Orthorhombic Tl3AgAl2F10 from first principles

Tl3AgAl2F10 was derived from In2AlF5 (I4mm) by replacing In by Tl, then replacing 25% of the Tl by Ag in an ordered pattern.

Quantum ESPRESSO relaxed the cell in rev-vdW-DF2, with GBRV 1.5 ultrasoft PBE pseudopotentials, cutoffs of 50 Ry for the orbitals and 400 Ry for the density, and Gaussian smearing of 0.02 eV. That geometry also served for the hybrid HSE06 (VASP) and the hybrid DD-r2SCANH (VASP).

Computing times, on virtual CPUs of a shared AMD EPYC server
Method | k-points | One run
rev-vdW-DF2 (Quantum ESPRESSO) | 4×4×4 | 4.6 min on 8 CPUs
HSE06 (VASP) | 3×3×2 | not given
DD-r2SCANH (VASP) | 3×3×2 | not given
One run is the wall time to compute the 16-atom cell from scratch, at fixed geometry with those k-points, plus any analysis of its bands, orbitals and charges, which differs between methods. One run of DD-r2SCANH (VASP) leaves out the run for its permittivity.

A machine-learned potential finds that this structure, once disturbed, distorts and gains at least 14 meV per atom. Spin-orbit coupling is left out of the properties listed below, though the crystal holds Tl. DD-r2SCANH is a dielectric-dependent global hybrid on r2SCAN, whose share of exact exchange is 1/ε∞. By the cell's electronic permittivity in PBEsol, 1/ε∞ is 38.8%.

Property | Method and value
Band gap (eV) | rev-vdW-DF2 gives 3.37, HSE06 gives 5.36, DD-r2SCANH gives 7.37
Formation energy (eV/atom) | rev-vdW-DF2 gives −2.557
Volume per atom (Å³) | rev-vdW-DF2 gives 19.06

In rev-vdW-DF2 the gap is nearly direct in this ordered cell; the valence edge is mainly Ag d and F p; the conduction edge is mainly Ag s and Tl p.

data_Tl3AgAl2F10
_symmetry_space_group_name_H-M 'Pmm2'
_symmetry_Int_Tables_number 25
_cell_length_a 6.102
_cell_length_b 6.317
_cell_length_c 7.913
_cell_angle_alpha 90
_cell_angle_beta 90
_cell_angle_gamma 90
loop_
_atom_site_label
_atom_site_fract_x
_atom_site_fract_y
_atom_site_fract_z
F1 0 0 0.4198
F2 0.5 0.5 0.9391
F3 0.2022 0.1956 0.1493
F4 0.2983 0.304 0.6659
Al1 0 0 0.2018
Al2 0.5 0.5 0.7222
Ag1 0 0.5 0.048
Tl1 0.5 0 0.4633
Tl2 0.5 0 0.9403
Tl3 0 0.5 0.4744